Relaxed structures: WTiSi2

Biaxial strain was applied to WTiSi2 in the (001) plane. Positive strain is tensile. Indices refer to the conventional cell of the ordered crystal (Pmm2). On the hexagonal axes of the simpler crystal in which Ti and W aren't told apart, (001) is of the type {10-10}. The atoms and the rest of the lattice relaxed, so that the only stress is the imposed one.

WTiSi2 (Pmm2), -1% biaxial strain in the (001) plane, relaxed in r2SCAN (VASP):
{"group": "Pmm2", "cell": {"a": 3.036, "b": 3.972, "c": 4.782}, "sites": [["Si", "1b", 0, 0.5, 0.6214], ["Si", "1d", 0.5, 0.5, 0.131], ["Ti", "1a", 0, 0, 0.9754], ["W", "1c", 0.5, 0, 0.4752]]}

WTiSi2 (Pmm2), -1% biaxial strain in the (001) plane, relaxed in PBEsol (GPAW):
{"group": "Pmm2", "cell": {"a": 3.005, "b": 3.969, "c": 4.784}, "sites": [["Si", "1b", 0, 0.5, 0.6249], ["Si", "1d", 0.5, 0.5, 0.1294], ["Ti", "1a", 0, 0, 0.9747], ["W", "1c", 0.5, 0, 0.474]]}

WTiSi2 (Pmm2), +1% biaxial strain in the (001) plane, relaxed in r2SCAN (VASP):
{"group": "Pmm2", "cell": {"a": 3.097, "b": 4.052, "c": 4.682}, "sites": [["Si", "1b", 0, 0.5, 0.6174], ["Si", "1d", 0.5, 0.5, 0.1298], ["Ti", "1a", 0, 0, 0.9779], ["W", "1c", 0.5, 0, 0.4779]]}

WTiSi2 (Pmm2), +1% biaxial strain in the (001) plane, relaxed in PBEsol (GPAW):
{"group": "Pmm2", "cell": {"a": 3.065, "b": 4.049, "c": 4.682}, "sites": [["Si", "1b", 0, 0.5, 0.6207], ["Si", "1d", 0.5, 0.5, 0.1277], ["Ti", "1a", 0, 0, 0.9774], ["W", "1c", 0.5, 0, 0.4772]]}

WTiSi2 (Pmm2), +2% biaxial strain in the (001) plane, relaxed in r2SCAN (VASP):
{"group": "Pmm2", "cell": {"a": 3.128, "b": 4.092, "c": 4.635}, "sites": [["Si", "1b", 0, 0.5, 0.6157], ["Si", "1d", 0.5, 0.5, 0.1295], ["Ti", "1a", 0, 0, 0.979], ["W", "1c", 0.5, 0, 0.4788]]}

WTiSi2 (Pmm2), +2% biaxial strain in the (001) plane, relaxed in PBEsol (GPAW):
{"group": "Pmm2", "cell": {"a": 3.096, "b": 4.089, "c": 4.635}, "sites": [["Si", "1b", 0, 0.5, 0.6188], ["Si", "1d", 0.5, 0.5, 0.1271], ["Ti", "1a", 0, 0, 0.9786], ["W", "1c", 0.5, 0, 0.4785]]}

WTiSi2 (Pmm2), +2% biaxial strain in the (001) plane, other dimensions held, relaxed in r2SCAN (VASP):
{"group": "Pmm2", "cell": {"a": 3.128, "b": 4.092, "c": 4.733}, "sites": [["Si", "1b", 0, 0.5, 0.6166], ["Si", "1d", 0.5, 0.5, 0.1346], ["Ti", "1a", 0, 0, 0.9756], ["W", "1c", 0.5, 0, 0.4762]]}

WTiSi2 (Pmm2), +2% biaxial strain in the (001) plane, other dimensions held, relaxed in PBEsol (GPAW):
{"group": "Pmm2", "cell": {"a": 3.096, "b": 4.089, "c": 4.73}, "sites": [["Si", "1b", 0, 0.5, 0.6202], ["Si", "1d", 0.5, 0.5, 0.1313], ["Ti", "1a", 0, 0, 0.9756], ["W", "1c", 0.5, 0, 0.4759]]}
